Computed properties of Re3Ag (Cmmm)

Re3Ag was derived from Mo3Ag (Cmmm; itself made from Mo by substitution) by replacing Mo by Re.

Method
Structure relaxed by r2SCAN in the program VASP. Relaxed separately: PBEsol (VASP) and LDA (GPAW).

Computing times, on virtual CPUs of a shared Intel Xeon server
Method | k-points | One run
r2SCAN (VASP) | 14×14×4 | not given
PBEsol (VASP) | 14×14×4 | not given
LDA (GPAW) | 14×14×4 | 2.2 min on 2 CPUs
One run is the wall time to compute the 4-atom cell from scratch, at fixed geometry with those k-points, plus any analysis of its bands, orbitals and charges, which differs between methods.

A machine-learned potential finds that this structure, once disturbed, distorts and gains at least 195 meV per atom. The Fermi velocity is from interpolated bands, which at times puts it 10 to 20% too low. The density of states is a broadened average over interpolated bands, and can be 20% or more from the value at the Fermi level itself.

Structure
The crystal is orthorhombic (Cmmm). Its primitive cell in POSCAR format:
Re3Ag
1.0
1.4557 -2.2475 0
1.4557 2.2475 0
0 0 9.4734
Re Ag
3 1
Direct
0.5 0.5 0.2657
0 0 0.5
0.5 0.5 0.7343
0 0 0

Properties
Property | Method and value
Formation energy (eV/atom) | r2SCAN gives 0.444, PBEsol gives 0.456, LDA gives 0.463
Volume per atom (Å³) | r2SCAN gives 15.50, PBEsol gives 15.24, LDA gives 14.90
Density of states at E_F (states/eV per atom) | r2SCAN gives 0.71, PBEsol gives 0.75, LDA gives 0.74
Highest phonon at Γ (cm⁻¹) | PBEsol gives 189, LDA gives 189
Mean Fermi velocity (10⁵ m/s) | r2SCAN gives 5.8, PBEsol gives 5.5, LDA gives 5.6

It has no band gap in r2SCAN, and the states at the Fermi level are mainly Re d.

Stability
At 0 K, PBEsol finds it unstable, with imaginary vibration at the zone centre (down to 92i cm⁻¹). In r2SCAN it is unstable against its elements.